Relaxed structures: Ga6NP3As2

In Ga6NP3As2, one Ga atom in 12 (site 5 of 6) was replaced by Si, Zn or Hg. All runs used one cell of 24 atoms, in which the atoms and the lattice relaxed.

Si substituting for Ga (site 5 of 6) in Ga6NP3As2 (Pm), 1 in 12, relaxed in r2SCAN:
24
Lattice="6.5149 -3.8564 0.0475 -6.553 -3.9204 -0.0221 -0.0303 3.9182 -9.1975" pbc="T T T"
Ga -0.053 -3.841 -9.154
P 2.269 0.009 -8.724
P -4.361 0.008 -8.552
As -1.197 -1.899 -8.351
As -1.16 1.966 -8.437
Ga 2.234 0.015 -6.337
Ga -4.328 -0.012 -6.238
Ga 5.346 -1.901 -5.952
Ga -1.222 -1.922 -5.896
As -5.399 -1.983 -5.402
As 1.117 -1.897 -5.364
P -2.262 0.051 -5.204
P -2.296 -3.897 -5.144
Ga -5.195 -2.083 -2.973
Ga 1.211 -1.87 -2.936
Si -2.54 -3.943 -2.843
Ga 4.106 -3.464 -2.823
P -0.065 -3.922 -2.339
N -3.368 -2.528 -2.285
N 3.279 -1.609 -2.296
P -0.06 0.052 -2.291
Ga -3.268 -2.082 -0.389
Ga 3.245 -1.858 -0.283
Ga 0.033 -3.904 -0.006

Si substituting for Ga (site 5 of 6) in Ga6NP3As2 (Pm), 1 in 12, relaxed in PBEsol:
24
Lattice="6.4945 -3.8523 0.0493 -6.5279 -3.9086 -0.0308 -0.0399 3.9022 -9.1692" pbc="T T T"
Ga -0.058 -3.835 -9.128
P 2.264 0.003 -8.719
P -4.347 0.015 -8.537
As -1.162 1.955 -8.404
As -1.203 -1.899 -8.319
Ga 2.223 0.006 -6.34
Ga -4.318 -0.016 -6.228
Ga -1.223 -1.926 -5.869
Ga 5.316 -1.916 -5.918
As -5.383 -1.987 -5.399
As 1.115 -1.896 -5.349
P -2.268 0.036 -5.172
P -2.296 -3.899 -5.137
Ga -5.177 -2.073 -2.972
Ga 1.215 -1.867 -2.92
Si -2.523 -3.937 -2.845
Ga 4.068 -3.491 -2.791
P -0.067 -3.917 -2.349
N -3.342 -2.498 -2.3
N 3.261 -1.615 -2.289
P -0.071 0.049 -2.286
Ga -3.244 -2.068 -0.403
Ga 3.235 -1.846 -0.284
Ga 0.036 -3.896 -0.014

Si substituting for Ga (site 5 of 6) in Ga6NP3As2 (Pm), 1 in 12, relaxed in r2SCAN+D3(BJ):
24
Lattice="6.4805 -3.8406 0.0474 -6.5151 -3.8987 -0.0265 -0.0349 3.8942 -9.1532" pbc="T T T"
Ga -0.053 -3.826 -9.112
P 2.255 0.005 -8.688
P -4.336 0.01 -8.516
As -1.157 1.952 -8.393
As -1.195 -1.895 -8.31
Ga 2.221 0.01 -6.314
Ga -4.305 -0.013 -6.212
Ga -1.216 -1.916 -5.867
Ga 5.313 -1.904 -5.919
As -5.37 -1.976 -5.383
As 1.112 -1.891 -5.34
P -2.254 0.043 -5.17
P -2.282 -3.883 -5.126
Ga -5.168 -2.067 -2.965
Ga 1.21 -1.859 -2.922
Si -2.52 -3.924 -2.838
Ga 4.068 -3.474 -2.796
P -0.065 -3.902 -2.336
N -3.341 -2.503 -2.286
N 3.256 -1.605 -2.287
P -0.065 0.05 -2.281
Ga -3.244 -2.064 -0.394
Ga 3.227 -1.847 -0.282
Ga 0.033 -3.885 -0.009

Zn substituting for Ga (site 5 of 6) in Ga6NP3As2 (Pm), 1 in 12, relaxed in r2SCAN:
24
Lattice="6.6088 -3.7572 -0.0047 -6.6088 -3.7572 0.0047 0.0067 3.7572 -9.3468" pbc="T T T"
P -4.31 0 -8.755
P 2.27 0 -8.686
As -1.158 -1.879 -8.545
As -1.158 1.879 -8.545
Ga -4.305 0 -6.406
Ga 2.303 0 -6.365
Ga -1.175 -1.901 -6.098
Ga 5.434 -1.856 -6.103
As -5.462 -1.868 -5.411
As 1.147 -1.889 -5.415
P -2.285 -3.757 -5.271
P -2.268 0 -5.296
Zn -2.418 -3.757 -2.919
Ga 4.123 -3.757 -2.916
Ga 1.37 -1.926 -2.95
Ga -5.239 -1.831 -2.945
P 0.012 0 -2.364
P -0.027 -3.757 -2.346
N 3.252 -1.994 -2.311
N -3.357 -1.763 -2.306
Ga 3.282 -1.912 -0.369
Ga -3.327 -1.845 -0.364
Ga -6.533 -3.757 -0.055
Ga 0.076 -3.757 -0.059

Zn substituting for Ga (site 5 of 6) in Ga6NP3As2 (Pm), 1 in 12, relaxed in PBEsol:
24
Lattice="6.5944 -3.7393 -0.0062 -6.5944 -3.7393 0.0062 0.0088 3.7393 -9.3332" pbc="T T T"
P -4.296 0 -8.745
P 2.272 0 -8.68
As -1.156 -1.868 -8.524
As -1.156 1.868 -8.524
Ga -4.293 0 -6.404
Ga 2.307 0 -6.365
Ga -1.172 -1.895 -6.082
Ga 5.422 -1.844 -6.088
As -5.448 -1.86 -5.397
As 1.147 -1.879 -5.404
P -2.266 0 -5.284
P -2.284 -3.739 -5.242
Zn -2.433 -3.739 -2.9
Ga 4.118 -3.739 -2.914
Ga 1.369 -1.917 -2.942
Ga -5.226 -1.822 -2.936
P -0.04 -3.739 -2.355
P 0.007 0 -2.37
N 3.255 -1.97 -2.315
N -3.339 -1.769 -2.309
Ga 3.28 -1.9 -0.373
Ga -3.315 -1.839 -0.367
Ga -6.518 -3.739 -0.058
Ga 0.08 -3.739 -0.067

Zn substituting for Ga (site 5 of 6) in Ga6NP3As2 (Pm), 1 in 12, relaxed in r2SCAN+D3(BJ):
24
Lattice="6.5775 -3.7366 -0.0048 -6.5775 -3.7366 0.0048 0.0067 3.7366 -9.3076" pbc="T T T"
P -4.29 0 -8.719
P 2.262 0 -8.652
As -1.153 -1.867 -8.505
As -1.153 1.867 -8.505
Ga -4.284 0 -6.382
Ga 2.295 0 -6.342
Ga -1.169 -1.891 -6.07
Ga 5.408 -1.845 -6.075
As -5.436 -1.859 -5.388
As 1.142 -1.878 -5.392
P -2.258 0 -5.272
P -2.275 -3.737 -5.241
Zn -2.417 -3.737 -2.898
Ga 4.109 -3.737 -2.905
Ga 1.363 -1.915 -2.939
Ga -5.215 -1.822 -2.934
P 0.008 0 -2.357
P -0.032 -3.737 -2.341
N 3.241 -1.978 -2.305
N -3.337 -1.759 -2.3
Ga 3.27 -1.9 -0.368
Ga -3.308 -1.837 -0.363
Ga -6.505 -3.737 -0.056
Ga 0.077 -3.737 -0.062

Hg substituting for Ga (site 5 of 6) in Ga6NP3As2 (Pm), 1 in 12, relaxed in r2SCAN:
24
Lattice="6.6345 -3.8208 0.0156 -6.6345 -3.8208 -0.0156 -0.0219 3.8208 -9.3842" pbc="T T T"
P -4.354 0 -8.805
P 2.23 0 -8.674
As -1.186 -1.913 -8.612
As -1.186 1.913 -8.612
Ga -4.347 0 -6.438
Ga 2.232 0 -6.361
Ga -1.186 -1.902 -6.16
Ga 5.448 -1.919 -6.145
P -2.299 -3.821 -5.472
As -5.499 -1.886 -5.444
As 1.136 -1.935 -5.429
P -2.292 0 -5.327
Hg -2.327 -3.821 -2.994
Ga -5.266 -1.87 -2.965
Ga 4.102 -3.821 -2.899
Ga 1.369 -1.951 -2.949
P 0.019 0 -2.374
P 0.077 -3.821 -2.303
N 3.201 -2.148 -2.257
N -3.434 -1.673 -2.273
Ga 3.27 -1.963 -0.333
Ga -3.365 -1.858 -0.349
Ga -6.56 -3.821 -0.075
Ga 0.07 -3.821 -0.024

Hg substituting for Ga (site 5 of 6) in Ga6NP3As2 (Pm), 1 in 12, relaxed in PBEsol:
24
Lattice="6.5994 -3.8139 0.0229 -6.5994 -3.8139 -0.0229 -0.0322 3.8139 -9.3648" pbc="T T T"
P -4.334 0 -8.797
P 2.217 0 -8.657
As -1.188 -1.91 -8.588
As -1.188 1.91 -8.588
Ga -4.33 0 -6.44
Ga 2.212 0 -6.351
Ga -1.191 -1.901 -6.143
Ga 5.409 -1.913 -6.12
P -2.298 -3.814 -5.439
As -5.472 -1.88 -5.436
As 1.127 -1.934 -5.413
P -2.287 0 -5.314
Hg -2.345 -3.814 -2.973
Ga -5.244 -1.868 -2.962
Ga 4.088 -3.814 -2.89
Ga 1.355 -1.946 -2.939
P 0.013 0 -2.378
P 0.06 -3.814 -2.311
N 3.194 -2.131 -2.258
N -3.406 -1.683 -2.281
Ga -3.342 -1.858 -0.356
Ga 3.257 -1.956 -0.334
Ga -6.529 -3.814 -0.085
Ga 0.069 -3.814 -0.03

Hg substituting for Ga (site 5 of 6) in Ga6NP3As2 (Pm), 1 in 12, relaxed in r2SCAN+D3(BJ):
24
Lattice="6.6181 -3.7892 0.0063 -6.6181 -3.7892 -0.0063 -0.0089 3.7892 -9.3461" pbc="T T T"
P -4.332 0 -8.762
As -1.173 -1.895 -8.572
P 2.237 0 -8.643
As -1.173 1.895 -8.572
Ga -4.324 0 -6.409
Ga 2.243 0 -6.341
Ga -1.173 -1.887 -6.132
Ga 5.445 -1.902 -6.125
P -2.283 -3.789 -5.439
As -5.479 -1.871 -5.414
As 1.14 -1.918 -5.407
P -2.279 0 -5.3
Hg -2.338 -3.789 -2.967
Ga 4.103 -3.789 -2.895
Ga -5.248 -1.854 -2.948
Ga 1.37 -1.936 -2.942
P 0.015 0 -2.368
P 0.072 -3.789 -2.301
N 3.199 -2.125 -2.255
N -3.419 -1.664 -2.261
Ga 3.265 -1.947 -0.335
Ga -3.353 -1.843 -0.341
Ga -6.542 -3.789 -0.068
Ga 0.075 -3.789 -0.03
